Orthorhombic LiBiWO6 from first principles

This crystal was built from LiSbWO6 (Imma) by replacing Sb by Bi.

Method
We optimised the atoms and lattice with plane-wave r2SCAN in our DFT code, keeping the symmetry. We then ran the hybrid HSE06@PBE (GPAW) on the result. For comparison we relaxed it with PBEsol (our DFT code).

Computing times, on virtual CPUs of a shared Intel Xeon (Granite Rapids) server
Method | k-points | One run
r2SCAN (our DFT code) | 4×4×4 | 96 s on 2 CPUs
r2SCAN (VASP) | 4×4×4 | not given
PBEsol (our DFT code) | 4×4×4 | 2 min on 1 CPU
r2SCAN (our DFT code, second run) | 4×4×4 | 65 s on 1 CPU
HSE06@PBE (GPAW) | 2×2×2 | not given
One run is the wall time to compute the 18-atom cell from scratch, at fixed geometry with those k-points, plus any analysis of its bands, orbitals and charges, which differs between methods.

A machine-learned potential finds that this structure, once disturbed, distorts and gains at least 35 meV per atom. Spin-orbit coupling is left out of the properties listed below, though the crystal holds Bi and W.

Structure
{"space_group": "Imma (No. 74)", "abc_angstrom": [7.356, 7.396, 10.481], "angles": [90, 90, 90], "sites": [["Li", "4b", 0, 0, 0.5], ["O", "16j", 0.1872, 0.045, 0.121], ["O", "4e", 0, 0.25, 0.3484], ["O", "4e", 0, 0.75, 0.0433], ["Bi", "4c", 0.25, 0.25, 0.25], ["W", "4a", 0, 0, 0]]}

Li has 6 O at 2.44 to 2.65 Å; Bi has 6 O at 2.08 to 2.11 Å; W has 6 O at 1.90 Å.

Properties
Band gap (eV): r2SCAN gives 1.85, HSE06@PBE gives 2.80, PBEsol gives 1.43
Formation energy (eV/atom): r2SCAN gives −1.647, PBEsol gives −1.580
Volume per atom (Å³): r2SCAN gives 15.84, PBEsol gives 15.86
Harmonic-mean electron mass (m_e): r2SCAN gives 0.764, PBEsol gives 0.820
Harmonic-mean hole mass (m_e): r2SCAN gives 4.10

In r2SCAN the gap is indirect; the valence edge is mainly O p; the conduction edge is mainly O p and Bi s.

Stability
At 0 K, the machine-learned potential PET-MAD-S 1.6+D3(BJ) finds it unstable, with imaginary vibration at the zone centre (down to 248i cm⁻¹).